Relaxed structures: Pd5AgP

In Pd5AgP, one Ag atom in 4 was replaced by Cd or Pt. All runs used one cell of 28 atoms, in which the atoms and the lattice relaxed.

Cd substituting for Ag in Pd5AgP (P4/mmm), 1 in 4, relaxed in r2SCAN:
{"group": "I4/mmm", "cell": {"a": 7.863, "c": 13.885}, "sites": [["Ag", "2a", 0, 0, 0], ["Ag", "4c", 0, 0.5, 0], ["Cd", "2b", 0, 0, 0.5], ["P", "8f", 0.25, 0.25, 0.25], ["Pd", "8h", 0.25, 0.25, 0.5], ["Pd", "16n", 0, 0.2494, 0.1497], ["Pd", "16n", 0, 0.2512, 0.3501]]}

Cd substituting for Ag in Pd5AgP (P4/mmm), 1 in 4, relaxed in PBEsol:
{"group": "I4/mmm", "cell": {"a": 7.812, "c": 13.725}, "sites": [["Ag", "2b", 0, 0, 0.5], ["Ag", "4c", 0, 0.5, 0], ["Cd", "2a", 0, 0, 0], ["P", "8f", 0.25, 0.25, 0.25], ["Pd", "8h", 0.2499, 0.2499, 0.5], ["Pd", "16n", 0, 0.2493, 0.351], ["Pd", "16n", 0, 0.2516, 0.1496]]}

Cd substituting for Ag in Pd5AgP (P4/mmm), 1 in 4, relaxed in HSE06:
{"group": "I4/mmm", "cell": {"a": 7.848, "c": 13.933}, "sites": [["Ag", "2b", 0, 0, 0.5], ["Ag", "4c", 0, 0.5, 0], ["Cd", "2a", 0, 0, 0], ["P", "8f", 0.25, 0.25, 0.25], ["Pd", "8h", 0.2496, 0.2496, 0], ["Pd", "16n", 0, 0.2495, 0.3488], ["Pd", "16n", 0, 0.2508, 0.1511]]}

Pt substituting for Ag in Pd5AgP (P4/mmm), 1 in 4, relaxed in r2SCAN:
{"group": "I4/mmm", "cell": {"a": 7.847, "c": 13.825}, "sites": [["Ag", "2a", 0, 0, 0], ["Ag", "4c", 0, 0.5, 0], ["P", "8f", 0.25, 0.25, 0.25], ["Pd", "8h", 0.2484, 0.2484, 0.5], ["Pd", "16n", 0, 0.246, 0.3516], ["Pd", "16n", 0, 0.2512, 0.1504], ["Pt", "2b", 0, 0, 0.5]]}

Pt substituting for Ag in Pd5AgP (P4/mmm), 1 in 4, relaxed in PBEsol:
{"group": "I4/mmm", "cell": {"a": 7.792, "c": 13.683}, "sites": [["Ag", "2a", 0, 0, 0], ["Ag", "4c", 0, 0.5, 0], ["P", "8f", 0.25, 0.25, 0.25], ["Pd", "8h", 0.2486, 0.2486, 0.5], ["Pd", "16n", 0, 0.2463, 0.3521], ["Pd", "16n", 0, 0.2511, 0.1499], ["Pt", "2b", 0, 0, 0.5]]}

Pt substituting for Ag in Pd5AgP (P4/mmm), 1 in 4, relaxed in HSE06:
{"group": "I4/mmm", "cell": {"a": 7.833, "c": 13.847}, "sites": [["Ag", "2a", 0, 0, 0], ["Ag", "4c", 0, 0.5, 0], ["P", "8f", 0.25, 0.25, 0.25], ["Pd", "8h", 0.2482, 0.2482, 0.5], ["Pd", "16n", 0, 0.2454, 0.3506], ["Pd", "16n", 0, 0.2513, 0.1517], ["Pt", "2b", 0, 0, 0.5]]}
